Relaxed structures: Zr3Si3N8

One point defect at a time was put into Zr3Si3N8: N vacancy (next to 1 Si); O interstitial. The perfect cell has 28 atoms. Its lattice was held, and the atoms relaxed.

A neutral N vacancy (next to 1 Si) in Zr3Si3N8 (R3), 28-atom cell, spin-polarized, relaxed in PBEsol (VASP):
27
Lattice="4.593 -2.6518 4.4676 -4.593 -2.6518 4.4676 0 -5.3035 -4.4676" pbc="T T T"
N 0.014 -5.292 -3.987
N -0.063 -5.31 -1.228
Zr 1.625 -6.243 -0.762
Zr -1.668 -6.307 -0.661
Zr 0.079 -3.39 -0.69
Si 2.877 -8.34 0.694
N 1.879 -6.956 1.309
N 0.564 -2.827 1.342
N -2.505 -5.913 1.373
Zr -0.055 -8.831 1.543
Zr -2.77 -3.512 1.508
Zr 3.047 -4.12 1.646
N -2.076 -8.847 1.798
N -0.007 -5.288 2.785
Si 1.255 -6.582 2.926
Si -1.746 -5.744 2.988
Si 0.502 -3.55 2.95
N 0.637 -8.135 3.531
N 2.168 -3.299 3.544
N -2.791 -4.407 3.556
N 2.562 -6.198 3.962
N -2.187 -6.981 4.086
N -0.371 -2.624 4.094
Si 0.368 -8.809 5.202
Si -3.324 -3.923 5.178
N -0.048 -5.564 5.728
N 2.392 -4.236 6.286

A neutral O interstitial in Zr3Si3N8 (R3), 28-atom cell, relaxed in PBEsol (VASP):
{"group": "R3", "cell": {"a": 9.186, "c": 13.403}, "sites": [["N", "3a", 0, 0, 0.0656], ["N", "3a", 0, 0, 0.1792], ["N", "3a", 0, 0, 0.5446], ["N", "3a", 0, 0, 0.7438], ["N", "9b", 0.0061, 0.5456, 0.47], ["N", "9b", 0.0074, 0.543, 0.9667], ["N", "9b", 0.111, 0.3621, 0.0996], ["N", "9b", 0.1137, 0.3639, 0.5996], ["O", "3a", 0, 0, 0.3489], ["Si", "9b", 0.1619, 0.4385, 0.7219], ["Si", "9b", 0.1714, 0.451, 0.2198], ["Zr", "9b", 0.2055, 0.7801, 0.4456], ["Zr", "9b", 0.2181, 0.4395, 0.946]]}
